Relaxed structures: TiTaNbIr

Films of TiTaNbIr with (110) faces were cut to different thicknesses. Each has the bulk's composition, and bare surfaces. The in-plane lattice was held at the bulk's, and all atoms relaxed.

TiTaNbIr (F-43m), relaxed in PBEsol:
{"group": "F-43m", "cell": {"a": 6.326}, "sites": [["Ir", "4d", 0.25, 0.25, 0.75], ["Nb", "4c", 0.25, 0.25, 0.25], ["Ta", "4b", 0, 0, 0.5], ["Ti", "4a", 0, 0, 0]]}

The (110) surface of TiTaNbIr (F-43m), 6.7 Å film, relaxed in r2SCAN:
12
Lattice="6.3681 0 0 0 4.5029 0 0 0 17.4734" pbc="T T F"
Nb 4.784 0 6.375
Ta 0.035 2.251 6.542
Ti 3.133 2.251 6.492
Ir 1.577 0 6.686
Ta 3.244 0 8.737
Ti 6.354 0 8.737
Nb 1.584 2.251 8.737
Ir 4.786 2.251 8.737
Ir 1.577 0 10.787
Ta 0.035 2.251 10.931
Ti 3.133 2.251 10.982
Nb 4.784 0 11.099

The (110) surface of TiTaNbIr (F-43m), 6.7 Å film, relaxed in PBEsol:
12
Lattice="6.3262 0 0 0 4.4733 0 0 0 17.4734" pbc="T T F"
Nb 4.749 0 6.412
Ti 3.119 2.237 6.513
Ta 0.033 2.237 6.555
Ir 1.567 0 6.689
Ta 3.224 0 8.737
Ti 6.306 0 8.737
Nb 1.573 2.237 8.737
Ir 4.755 2.237 8.737
Ir 1.567 0 10.784
Ta 0.033 2.237 10.919
Ti 3.119 2.237 10.961
Nb 4.749 0 11.061

The (110) surface of TiTaNbIr (F-43m), 8.9 Å film, relaxed in r2SCAN:
16
Lattice="6.3681 0 0 0 4.5029 0 0 0 19.7101" pbc="T T F"
Nb 4.788 0 6.317
Ta 0.035 2.251 6.548
Ti 3.13 2.251 6.501
Ir 1.573 0 6.665
Ta 3.216 0 8.689
Ti 6.363 0 8.727
Ir 4.78 2.251 8.666
Nb 1.588 2.251 8.769
Nb 4.772 0 10.941
Ir 1.595 0 11.044
Ta 0.032 2.251 11.022
Ti 3.179 2.251 10.983
Ir 4.757 2.251 13.045
Ta 3.219 0 13.162
Ti 6.314 0 13.209
Nb 1.604 2.251 13.393

The (110) surface of TiTaNbIr (F-43m), 8.9 Å film, relaxed in PBEsol:
16
Lattice="6.3262 0 0 0 4.4733 0 0 0 19.7101" pbc="T T F"
Nb 4.75 0 6.388
Ti 3.12 2.237 6.533
Ta 0.032 2.237 6.568
Ir 1.564 0 6.67
Ta 3.194 0 8.702
Ti 6.318 0 8.73
Ir 4.749 2.237 8.691
Nb 1.579 2.237 8.763
Nb 4.742 0 10.947
Ir 1.585 0 11.019
Ta 0.031 2.237 11.008
Ti 3.155 2.237 10.98
Ir 4.727 2.237 13.04
Ta 3.195 0 13.142
Ti 6.283 0 13.177
Nb 1.587 2.237 13.322

The (110) surface of TiTaNbIr (F-43m), 11.2 Å film, relaxed in r2SCAN:
20
Lattice="6.3681 0 0 0 4.5029 0 0 0 21.9468" pbc="T T F"
Nb 4.779 0 6.307
Ta 0.032 2.251 6.54
Ti 3.126 2.251 6.508
Ir 1.571 0 6.65
Ti 0 0 8.743
Ta 3.217 0 8.712
Nb 1.59 2.251 8.735
Ir 4.783 2.251 8.664
Ir 1.604 0 10.973
Nb 4.778 0 10.973
Ta 0.009 2.251 10.973
Ti 3.17 2.251 10.973
Ti 0 0 13.204
Ta 3.217 0 13.235
Nb 1.59 2.251 13.212
Ir 4.783 2.251 13.282
Ir 1.571 0 15.297
Ta 0.032 2.251 15.406
Ti 3.126 2.251 15.438
Nb 4.779 0 15.64

The (110) surface of TiTaNbIr (F-43m), 11.2 Å film, relaxed in PBEsol:
20
Lattice="6.3262 0 0 0 4.4733 0 0 0 21.9468" pbc="T T F"
Nb 4.741 0 6.381
Ti 3.118 2.237 6.541
Ta 0.027 2.237 6.568
Ir 1.563 0 6.666
Ta 3.194 0 8.729
Nb 1.581 2.237 8.743
Ir 4.751 2.237 8.691
Ti 6.322 0 8.754
Ir 1.593 0 10.973
Nb 4.749 0 10.973
Ta 0.009 2.237 10.973
Ti 3.153 2.237 10.973
Ta 3.194 0 13.218
Ti 6.322 0 13.193
Nb 1.581 2.237 13.204
Ir 4.751 2.237 13.256
Ir 1.563 0 15.281
Ta 0.027 2.237 15.379
Ti 3.118 2.237 15.406
Nb 4.741 0 15.566

The (110) surface of TiTaNbIr (F-43m), 13.4 Å film, relaxed in r2SCAN:
24
Lattice="6.3681 0 0 0 4.5029 0 0 0 24.1835" pbc="T T F"
Nb 4.779 0 6.305
Ta 0.029 2.251 6.541
Ti 3.126 2.251 6.507
Ir 1.572 0 6.645
Ta 3.212 0 8.706
Ti 6.363 0 8.735
Nb 1.587 2.251 8.724
Ir 4.778 2.251 8.654
Nb 4.781 0 10.946
Ir 1.601 0 10.964
Ta 0.013 2.251 10.986
Ti 3.183 2.251 10.99
Ti -0.001 0 13.194
Ta 3.197 0 13.197
Nb 1.597 2.251 13.238
Ir 4.785 2.251 13.219
Ti 3.179 2.251 15.448
Ir 1.594 0 15.529
Nb 4.771 0 15.46
Ta 0.028 2.251 15.478
Ir 4.756 2.251 17.538
Ta 3.213 0 17.643
Ti 6.31 0 17.676
Nb 1.595 2.251 17.879

The (110) surface of TiTaNbIr (F-43m), 13.4 Å film, relaxed in PBEsol:
24
Lattice="6.3262 0 0 0 4.4733 0 0 0 24.1835" pbc="T T F"
Nb 4.742 0 6.382
Ti 3.117 2.237 6.547
Ta 0.025 2.237 6.576
Ir 1.563 0 6.671
Ta 3.19 0 8.732
Nb 1.578 2.237 8.739
Ir 4.747 2.237 8.687
Ti 6.319 0 8.755
Ir 1.59 0 10.971
Nb 4.75 0 10.96
Ta 0.011 2.237 10.99
Ti 3.163 2.237 10.997
Ti 0 0 13.187
Ta 3.174 0 13.193
Nb 1.586 2.237 13.224
Ir 4.753 2.237 13.213
Nb 4.741 0 15.444
Ti 3.156 2.237 15.428
Ir 1.584 0 15.497
Ta 0.026 2.237 15.452
Ir 4.726 2.237 17.512
Ta 3.188 0 17.608
Ti 6.28 0 17.636
Nb 1.579 2.237 17.801
